Crystal record: Al8NP7 (P-4m2)

The starting structure is that of AlP (F-43m), with 1/8 of the P replaced by N in one ordered arrangement.

How was it computed?
Structure relaxed by r2SCAN in our DFT code. Also run on that structure: G0W0@r2SCAN (VASP).

Computing times, on virtual CPUs of a shared AMD EPYC server
Method | k-points | One run
r2SCAN (our DFT code) | 4×4×5 | 61 s on 1 CPU
TASK (VASP) | 4×4×5 | not given
r2SCAN+D4 (our DFT code) | 4×4×5 | 23 s on 1 CPU
HSE06 (our DFT code) | 2×2×3 | 44 s on 1 CPU
HSE12 (our DFT code) | 2×2×3 | 47 s on 1 CPU
G0W0@r2SCAN (VASP) | 2×2×2 | not given
evGW0@r2SCAN (VASP) | 1×1×2 | not given
One run is the wall time to compute the 16-atom cell from scratch, at fixed geometry with those k-points, plus any analysis of its bands, orbitals and charges, which differs between methods.

The G0W0@r2SCAN gap is rough, as its basis and k-mesh aren't fully converged. The formation energy's elemental references include orthorhombic P. For the thermal conductivity, force constants were fitted to randomly displaced supercells, with k-meshes of their own, for the phonons' Boltzmann equation with three-phonon, four-phonon and isotope scattering. The crystal is perfect, ordered and at its 0 K volume, and conduction and scattering by electrons are left out. With r2SCAN or PBEsol, half of about 90 measured crystals came within a fifth and nine in ten within a factor of 2, not counting the softest and most anharmonic, for which no value is given. A random alloy can conduct several times less than an ordered one, and tens of times less if its masses differ widely. A learned potential lacks long-range dipole forces, and is typically 10 to 25% from DFT.

Where are the atoms?
The crystal is tetragonal (P-4m2). Its primitive cell in fractional coordinates:
a, b, c = 7.556, 7.556, 5.301 Å; α, β, γ = 90°, 90°, 90°
N 0.5 0.5 0
Al 0.7168 0.5 0.2137
Al 0.5 0.7168 0.7863
Al 0.7431 0 0.2613
Al 0.2569 0 0.2613
Al 0.5 0.2832 0.7863
Al 0 0.2569 0.7387
Al 0.2832 0.5 0.2137
Al 0 0.7431 0.7387
P 0.7383 0.7383 0.5
P 0.5 0 0.9944
P 0.7383 0.2617 0.5
P 0.2617 0.2617 0.5
P 0 0.5 0.0056
P 0.2617 0.7383 0.5
P 0 0 0

What does the calculation predict?
Property | Method and value
Band gap (eV) | r2SCAN gives 1.24, G0W0@r2SCAN gives 1.78
Formation energy (eV/atom) | r2SCAN gives −0.765
Volume per atom (Å³) | r2SCAN gives 18.92
Mean lattice thermal conductivity at 300 K (W/(m K)) | r2SCAN gives 52.9

In r2SCAN the gap is indirect; the valence edge is mainly P p. The self-consistent evGW0@r2SCAN in the program VASP gives a band gap of 1.71 eV. PBEsol in our DFT code disagrees on the band gap, giving 0.75 eV. The tight-binding model GFN1-xTB disagrees on the volume per atom, giving 20.27 Å³.

What is known of its stability?
At 0 K, r2SCAN finds no imaginary vibration at the zone centre.